Computed properties of Mo2ReS4Se2 (Cm)

The starting structure is that of MoS2 (R3m), with 1/3 of the Mo replaced by Re and 1/3 of the S replaced by Se in one ordered arrangement.

r2SCAN+D3(BJ): meta-GGA DFT (VASP), gave the structure

Computing times, on virtual CPUs of a shared AMD EPYC server
Method | k-points | One run
r2SCAN+D3(BJ) (VASP) | 10×10×10 | not given
r2SCAN+D3(BJ) (GPAW) | 10×10×10 | 36 min on 8 CPUs
MS0 (VASP) | 10×10×10 | not given
One run is the wall time to compute the 9-atom cell from scratch, at fixed geometry with those k-points, plus any analysis of its bands, orbitals and charges, which differs between methods.

The formation energy's elemental references include the S8 molecule. The density of states is a broadened average over interpolated bands, and can be 20% or more from the value at the Fermi level itself.

{"space_group": "Cm (No. 8)", "abc_angstrom": [12.593, 3.238, 9.667], "angles": [90, 121.02, 90], "sites": [["S", "2a", 0.8913, 0, 0.5311], ["S", "2a", 0.6692, 0, 0.5898], ["S", "2a", 0.5508, 0, 0.8592], ["S", "2a", 0.335, 0, 0.9149], ["Se", "2a", 0.2243, 0, 0.1876], ["Se", "2a", 0.9944, 0, 0.2512], ["Mo", "2a", 0.6731, 0, 0.3462], ["Mo", "2a", 0.3325, 0, 0.6651], ["Re", "2a", 0.9934, 0, 0.9889]]}

Property | r2SCAN+D3(BJ)
Formation energy (eV/atom) | −0.734
Volume per atom (Å³) | 18.77
Density of states at E_F (states/eV per atom) | 0.59

It has no band gap in r2SCAN+D3(BJ), and the states at the Fermi level are mainly Re d and Mo d.